Relaxed structures from a DFT study of Sb on Al's site in AlN (P63mc)

They can include metastable forms, forms that only their symmetry keeps from distorting, and reference structures, such as a clean host or a free molecule. Many lattices were held, and may come from another functional.

A supercell with the defect (35 Al, 36 N and 1 Sb atoms, charge +2), relaxed in r2SCAN:
72
Lattice="9.3154 0 0 4.6577 8.0673 0 0 0 9.952" pbc="T T T"
Al 3.167 1.812 0.022
Al 6.149 1.812 0.022
Al 4.658 4.482 0.007
Al 7.716 4.526 0.022
Al 10.915 4.526 0.022
Al 6.225 7.109 0.022
Al 12.406 7.109 0.022
Al 9.316 7.171 0.012
N 3.097 1.789 1.904
N 6.214 1.789 1.904
N 4.655 4.48 1.898
N 7.765 4.475 1.904
N 10.861 4.475 1.904
N 6.206 7.175 1.904
N 9.313 7.169 1.903
N 12.42 7.175 1.904
N 9.313 1.791 1.991
Al 4.657 0.889 2.504
Al 3.111 3.589 2.506
Al 6.204 3.589 2.506
Al 4.657 6.267 2.506
Al 7.768 6.278 2.504
Al 10.862 6.278 2.504
Al 1.607 0.865 2.559
Al 7.708 0.865 2.559
Al 9.315 3.648 2.559
N 1.554 0.899 4.427
N 4.66 0.898 4.391
N 7.766 0.899 4.427
N 3.11 3.589 4.393
N 6.211 3.589 4.393
N 9.318 3.587 4.427
N 4.66 6.274 4.393
N 7.766 6.277 4.391
N 10.87 6.277 4.391
Al 3.121 1.803 4.984
Al 6.195 1.803 4.984
Al 9.315 1.793 5.001
Al 4.658 4.482 4.986
Al 7.747 4.49 4.984
Al 10.884 4.49 4.984
Al 6.21 7.153 4.984
Al 9.316 7.171 4.981
Al 12.422 7.153 4.984
N 3.112 1.796 6.879
N 6.198 1.796 6.879
N 9.313 1.791 6.924
N 4.655 4.48 6.887
N 7.751 4.485 6.879
N 10.875 4.485 6.879
N 6.208 7.158 6.879
N 9.313 7.169 6.88
N 12.418 7.158 6.879
Al 1.581 0.88 7.379
Al 7.733 0.88 7.379
Al 9.315 3.619 7.378
Al 4.657 0.892 7.456
Al 3.11 3.588 7.462
Al 6.205 3.588 7.462
Al 4.658 6.269 7.462
Al 7.767 6.277 7.456
Al 10.864 6.277 7.456
N 1.628 0.856 9.329
N 7.692 0.856 9.329
N 9.318 3.673 9.328
N 4.66 0.89 9.36
N 3.102 3.584 9.37
N 6.218 3.584 9.37
N 4.66 6.283 9.37
N 7.772 6.281 9.36
N 10.863 6.281 9.36
Sb 9.315 1.794 9.945

A supercell with the defect (95 Al, 96 N and 1 Sb atoms, charge +2), relaxed in r2SCAN:
192
Lattice="12.4205 0 0 6.2102 10.7565 0 0 0 14.928" pbc="T T T"
Al 3.182 1.811 0.019
Al 6.21 1.793 0.004
Al 9.239 1.812 0.019
Al 4.667 4.487 0.005
Al 7.752 4.488 0.006
Al 10.812 4.539 0.02
Al 14.028 4.539 0.019
Al 6.21 7.159 0.006
Al 9.315 7.171 0.005
Al 12.421 7.182 0.007
Al 15.526 7.171 0.004
Al 7.784 9.783 0.02
Al 17.057 9.784 0.02
Al 10.878 9.855 0.007
Al 13.964 9.855 0.007
N 3.099 1.791 1.902
N 6.21 1.793 1.901
N 9.321 1.791 1.902
N 4.654 4.479 1.901
N 7.765 4.48 1.902
N 10.871 4.477 1.903
N 13.968 4.477 1.902
N 6.21 7.174 1.902
N 9.314 7.17 1.901
N 12.42 7.169 1.904
N 15.525 7.17 1.901
N 7.761 9.865 1.903
N 10.866 9.86 1.904
N 13.974 9.861 1.904
N 17.08 9.865 1.903
N 12.42 1.792 1.983
Al 4.668 0.892 2.506
Al 7.752 0.892 2.506
Al 3.112 3.589 2.512
Al 6.21 3.586 2.499
Al 9.308 3.589 2.512
Al 4.658 6.274 2.499
Al 7.762 6.274 2.499
Al 10.866 6.286 2.506
Al 13.975 6.286 2.506
Al 6.21 8.955 2.512
Al 9.325 8.956 2.506
Al 12.421 8.964 2.5
Al 15.517 8.957 2.506
Al 1.609 0.863 2.559
Al 10.812 0.864 2.559
Al 12.42 3.651 2.559
N 1.551 0.898 4.419
N 4.655 0.898 4.396
N 7.766 0.898 4.396
N 10.87 0.898 4.419
N 3.103 3.584 4.401
N 6.211 3.586 4.392
N 9.318 3.584 4.401
N 12.421 3.584 4.419
N 4.658 6.275 4.392
N 7.763 6.275 4.392
N 10.868 6.272 4.396
N 13.973 6.272 4.396
N 6.211 8.967 4.401
N 9.313 8.966 4.396
N 12.421 8.964 4.393
N 15.529 8.966 4.396
Al 3.113 1.797 5.008
Al 6.21 1.795 4.99
Al 9.307 1.797 5.008
Al 12.42 1.793 5.025
Al 4.661 4.484 4.989
Al 7.759 4.484 4.989
Al 10.86 4.487 5.008
Al 13.981 4.487 5.008
Al 6.21 7.167 4.989
Al 9.313 7.17 4.99
Al 12.42 7.173 4.99
Al 15.528 7.17 4.99
Al 7.763 9.851 5.008
Al 10.869 9.859 4.99
Al 13.972 9.859 4.99
Al 17.077 9.851 5.008
N 3.104 1.792 6.898
N 6.21 1.793 6.883
N 9.315 1.792 6.898
N 12.42 1.792 6.911
N 4.658 4.482 6.883
N 7.762 4.482 6.883
N 10.868 4.481 6.898
N 13.972 4.481 6.898
N 6.21 7.17 6.883
N 9.314 7.17 6.883
N 12.42 7.171 6.883
N 15.526 7.17 6.883
N 7.762 9.86 6.898
N 10.868 9.86 6.883
N 13.972 9.86 6.883
N 17.078 9.86 6.898
Al 1.556 0.894 7.488
Al 4.663 0.894 7.474
Al 7.758 0.894 7.474
Al 10.864 0.894 7.489
Al 3.111 3.589 7.477
Al 6.21 3.586 7.473
Al 9.31 3.589 7.477
Al 12.42 3.59 7.488
Al 4.658 6.274 7.473
Al 7.762 6.274 7.473
Al 10.868 6.28 7.474
Al 13.973 6.28 7.474
Al 6.21 8.957 7.477
Al 9.32 8.961 7.474
Al 12.421 8.964 7.472
Al 15.521 8.961 7.474
N 1.555 0.896 9.395
N 4.662 0.895 9.371
N 7.76 0.895 9.371
N 10.867 0.896 9.395
N 3.11 3.588 9.373
N 6.211 3.586 9.372
N 9.311 3.589 9.373
N 12.421 3.588 9.395
N 4.658 6.275 9.371
N 7.763 6.275 9.371
N 10.868 6.279 9.371
N 13.973 6.279 9.371
N 6.211 8.959 9.373
N 9.32 8.962 9.371
N 12.421 8.964 9.369
N 15.522 8.962 9.371
Al 3.12 1.798 9.944
Al 9.3 1.798 9.944
Al 12.421 1.793 9.948
Al 10.856 4.492 9.944
Al 13.985 4.492 9.944
Al 7.766 9.844 9.944
Al 17.075 9.845 9.944
Al 6.21 1.795 9.953
Al 4.662 4.485 9.956
Al 7.758 4.485 9.956
Al 6.21 7.165 9.956
Al 9.314 7.17 9.953
Al 12.42 7.175 9.953
Al 15.527 7.17 9.953
Al 10.871 9.858 9.953
Al 13.97 9.858 9.953
N 3.117 1.797 11.85
N 6.21 1.795 11.855
N 9.303 1.798 11.85
N 12.42 1.793 11.894
N 4.659 4.483 11.859
N 7.76 4.483 11.859
N 10.856 4.49 11.85
N 13.983 4.49 11.85
N 6.21 7.168 11.859
N 9.313 7.169 11.854
N 12.42 7.172 11.855
N 15.528 7.169 11.855
N 7.764 9.846 11.85
N 17.076 9.846 11.85
N 10.868 9.859 11.855
N 13.972 9.86 11.855
Al 1.585 0.877 12.343
Al 10.836 0.878 12.344
Al 12.42 3.623 12.343
Al 4.669 0.892 12.432
Al 7.751 0.893 12.432
Al 3.114 3.59 12.431
Al 6.21 3.586 12.439
Al 9.307 3.591 12.431
Al 4.658 6.274 12.44
Al 7.762 6.274 12.439
Al 10.866 6.287 12.431
Al 13.975 6.287 12.431
Al 6.21 8.954 12.431
Al 9.325 8.956 12.431
Al 12.421 8.964 12.439
Al 15.517 8.956 12.431
N 1.63 0.85 14.301
N 4.668 0.889 14.336
N 7.754 0.89 14.336
N 10.793 0.853 14.301
N 3.099 3.582 14.343
N 6.21 3.583 14.343
N 9.321 3.583 14.343
N 12.42 3.677 14.301
N 4.655 6.276 14.343
N 7.766 6.276 14.343
N 10.87 6.288 14.336
N 13.972 6.287 14.336
N 6.211 8.97 14.343
N 9.327 8.959 14.336
N 12.421 8.964 14.341
N 15.516 8.96 14.336
Sb 12.422 1.794 14.912

A supercell with the defect (35 Al, 36 N and 1 Sb atoms, charge +2), relaxed in HSE06 with r2SCAN's correction to the forces for the k-mesh:
72
Lattice="9.3133 0 0 4.6567 8.0656 0 0 0 9.9491" pbc="T T T"
Al 3.166 1.812 0.022
Al 6.148 1.812 0.022
Al 4.657 4.481 0.006
Al 7.715 4.525 0.022
Al 10.913 4.525 0.022
Al 6.223 7.108 0.022
Al 12.404 7.107 0.022
Al 9.313 7.17 0.012
N 3.096 1.789 1.904
N 6.212 1.789 1.904
N 4.654 4.479 1.897
N 7.763 4.474 1.903
N 10.859 4.474 1.903
N 6.205 7.173 1.903
N 9.311 7.167 1.902
N 12.417 7.173 1.903
N 9.311 1.79 1.979
Al 4.656 0.889 2.503
Al 3.111 3.588 2.505
Al 6.202 3.588 2.505
Al 4.656 6.266 2.505
Al 7.766 6.276 2.503
Al 10.86 6.276 2.503
Al 1.606 0.865 2.556
Al 7.707 0.865 2.557
Al 9.313 3.647 2.556
N 1.554 0.899 4.424
N 4.659 0.898 4.389
N 7.764 0.899 4.424
N 3.109 3.588 4.392
N 6.21 3.588 4.392
N 9.316 3.586 4.424
N 4.659 6.273 4.392
N 7.764 6.276 4.389
N 10.868 6.276 4.39
Al 3.119 1.802 4.982
Al 6.194 1.802 4.982
Al 9.313 1.793 4.999
Al 4.657 4.481 4.984
Al 7.746 4.489 4.982
Al 10.882 4.489 4.982
Al 6.208 7.152 4.982
Al 9.313 7.17 4.98
Al 12.419 7.152 4.982
N 3.111 1.795 6.878
N 6.198 1.795 6.878
N 9.311 1.79 6.922
N 4.654 4.479 6.884
N 7.75 4.484 6.878
N 10.872 4.484 6.878
N 6.206 7.157 6.878
N 9.311 7.167 6.878
N 12.415 7.157 6.878
Al 1.58 0.88 7.379
Al 7.733 0.88 7.379
Al 9.313 3.617 7.379
Al 4.656 0.891 7.453
Al 3.109 3.587 7.459
Al 6.204 3.587 7.46
Al 4.656 6.267 7.46
Al 7.765 6.275 7.454
Al 10.861 6.275 7.453
N 1.62 0.862 9.331
N 7.698 0.861 9.331
N 9.316 3.662 9.331
N 4.659 0.89 9.358
N 3.101 3.584 9.368
N 6.217 3.584 9.368
N 4.659 6.283 9.368
N 7.771 6.28 9.358
N 10.861 6.28 9.358
Sb 9.313 1.793 9.944

A supercell with the defect (35 Al, 36 N and 1 Sb atoms, charge +2), relaxed in PBEsol with r2SCAN's correction to the forces for the k-mesh:
72
Lattice="9.3391 0 0 4.6695 8.0879 0 0 0 9.9644" pbc="T T T"
Al 3.175 1.817 0.022
Al 6.165 1.817 0.022
Al 4.67 4.493 0.005
Al 7.735 4.538 0.022
Al 10.944 4.538 0.022
Al 6.24 7.126 0.022
Al 12.439 7.127 0.022
Al 9.34 7.19 0.011
N 3.104 1.794 1.908
N 6.229 1.794 1.908
N 4.667 4.491 1.9
N 7.784 4.486 1.908
N 10.889 4.486 1.908
N 6.221 7.192 1.908
N 9.336 7.187 1.906
N 12.451 7.192 1.908
N 9.336 1.795 1.998
Al 4.669 0.892 2.506
Al 3.119 3.598 2.507
Al 6.219 3.598 2.507
Al 4.669 6.282 2.507
Al 7.788 6.294 2.506
Al 10.89 6.294 2.506
Al 1.611 0.867 2.562
Al 7.728 0.867 2.562
Al 9.339 3.657 2.562
N 1.559 0.901 4.436
N 4.672 0.9 4.397
N 7.786 0.901 4.436
N 3.118 3.598 4.399
N 6.227 3.598 4.399
N 9.342 3.596 4.436
N 4.672 6.29 4.399
N 7.786 6.293 4.397
N 10.898 6.293 4.397
Al 3.129 1.808 4.989
Al 6.211 1.808 4.989
Al 9.339 1.798 5.008
Al 4.67 4.493 4.991
Al 7.766 4.502 4.989
Al 10.913 4.502 4.989
Al 6.225 7.171 4.989
Al 9.339 7.19 4.986
Al 12.453 7.171 4.989
N 3.12 1.801 6.888
N 6.213 1.801 6.888
N 9.336 1.795 6.937
N 4.667 4.491 6.896
N 7.769 4.497 6.888
N 10.903 4.497 6.888
N 6.223 7.175 6.888
N 9.336 7.187 6.888
N 12.45 7.175 6.888
Al 1.585 0.881 7.387
Al 7.753 0.882 7.387
Al 9.339 3.628 7.387
Al 4.669 0.894 7.464
Al 3.118 3.597 7.47
Al 6.22 3.597 7.47
Al 4.669 6.284 7.47
Al 7.786 6.293 7.464
Al 10.891 6.293 7.464
N 1.636 0.856 9.34
N 7.709 0.857 9.34
N 9.342 3.687 9.339
N 4.672 0.892 9.372
N 3.11 3.594 9.382
N 6.234 3.594 9.382
N 4.672 6.299 9.382
N 7.793 6.298 9.372
N 10.891 6.298 9.371
Sb 9.34 1.799 9.957
